Tetragonal Rh6CoNiAl8 from first principles

This crystal was built from Rh3CoAl4 (P4/mmm) by replacing 50% of the Co by Ni in an ordered pattern.

Method
VASP relaxed the cell in r2SCAN, with PBE PAW potentials (Al, Co, Ni, Rh_pv), a 450 eV cutoff, Gaussian smearing of 0.1 eV. A copy was also relaxed with the machine-learned potential MACE-MPA-0.

Computing times, on virtual CPUs of a shared AMD EPYC server
Method | k-points | One run
r2SCAN (VASP) | 8×8×8 | not given
v2-sregTM (VASP) | 8×8×8 | not given
SCAN (VASP) | 8×8×8 | not given
HSE06 (our DFT code) | 8×8×8 | 65 s on 16 CPUs
MACE-MPA-0 | n/a | under 1 s on 1 CPU
One run is the wall time to compute the 16-atom cell from scratch, at fixed geometry with those k-points, plus any analysis of its bands, orbitals and charges, which differs between methods.

The properties listed below are for a state with no moment on Co or Ni. Optical values are for the mean permittivity over polarisations, from direct transitions, broadened by 0.1 eV or more, and lack excitons, local fields and phonons. They have a k-mesh of their own (12×12×12), which can leave them a few per cent off. Free electrons have Gaussian fillings of 0.2 eV here, and an assumed damping of 0.1 eV. In tests on known metals, the reflectance of orange or red light was typically 5 points off, but up to 30 in coloured ones such as copper and gold. In tests on known crystals, the index and extinction at 193 nm were typically 0.1 off, and at times 0.6.

Structure
The crystal is tetragonal (I4/mmm). Its primitive cell in POSCAR format:
Rh6CoNiAl8
1.0
-2.9587 2.9587 0
-2.9587 -2.9587 0
2.9587 0 11.6942
Al Ni Co Rh
8 1 1 6
Direct
0.0577 0.5577 0.1154
0.5577 0.0577 0.1154
0.4423 0.9423 0.8846
0.9423 0.4423 0.8846
0.1858 0.6858 0.3715
0.6858 0.1858 0.3715
0.3142 0.8142 0.6285
0.8142 0.3142 0.6285
0 0 0
0.5 0.5 0
0.2503 0.2503 0.5007
0.7497 0.7497 0.4993
0.1225 0.1225 0.2449
0.6218 0.6218 0.2436
0.3782 0.3782 0.7564
0.8775 0.8775 0.7551

Stability
At 0 K, MACE-MPA-0 finds no imaginary vibration in a supercell of 64 atoms. Its r2SCAN energy of mixing from Rh3CoAl4 and Rh3NiAl4 in the P4/mmm structure is +8 meV/atom.

Properties
Property | r2SCAN | MACE-MPA-0
Formation energy (eV/atom) | −1.025 | −0.971
Volume per atom (Å³) | 12.80 | 13.14
Reflectance at 589 nm (%) | 45.8 | n/a
Refractive index at 589 nm | 2.77 | n/a
Extinction coefficient at 193 nm | 1.77 | n/a

It has no band gap in r2SCAN. It has none in HSE06 either.